Relaxed structures: ZrSiS

In ZrSiS, every S atom was replaced by O, Se or Te. Each began in the structure of ZrSiS, and the atoms and the lattice relaxed within its symmetry.

ZrSiTe (P4/nmm), relaxed in PBEsol (VASP) (doubtful):
{"group": "P4/nmm", "origin": 2, "cell": {"a": 3.7, "c": 9.107}, "sites": [["Si", "2a", 0.25, 0.75, 0], ["Te", "2c", 0.25, 0.25, 0.3672], ["Zr", "2c", 0.25, 0.25, 0.7687]]}

ZrSiTe (P4/nmm), relaxed in r2SCAN (VASP) (doubtful: it relaxed to a cell whose proportions differ from the given one's by over 8%):
{"group": "P4/nmm", "origin": 2, "cell": {"a": 3.686, "c": 10.217}, "sites": [["Si", "2a", 0.25, 0.75, 0], ["Te", "2c", 0.25, 0.25, 0.3425], ["Zr", "2c", 0.25, 0.25, 0.7913]]}

ZrSiTe (P4/nmm), relaxed in LDA (CP2K):
{"group": "P4/nmm", "origin": 2, "cell": {"a": 3.666, "c": 9.302}, "sites": [["Si", "2a", 0.25, 0.75, 0], ["Te", "2c", 0.25, 0.25, 0.3614], ["Zr", "2c", 0.25, 0.25, 0.7747]]}

ZrSiSe (P4/nmm), held on the lattice of ZrSiS, relaxed in PBEsol (VASP):
{"group": "P4/nmm", "origin": 2, "cell": {"a": 3.523, "c": 8.015}, "sites": [["Se", "2c", 0.25, 0.25, 0.3819], ["Si", "2a", 0.25, 0.75, 0], ["Zr", "2c", 0.25, 0.25, 0.7393]]}
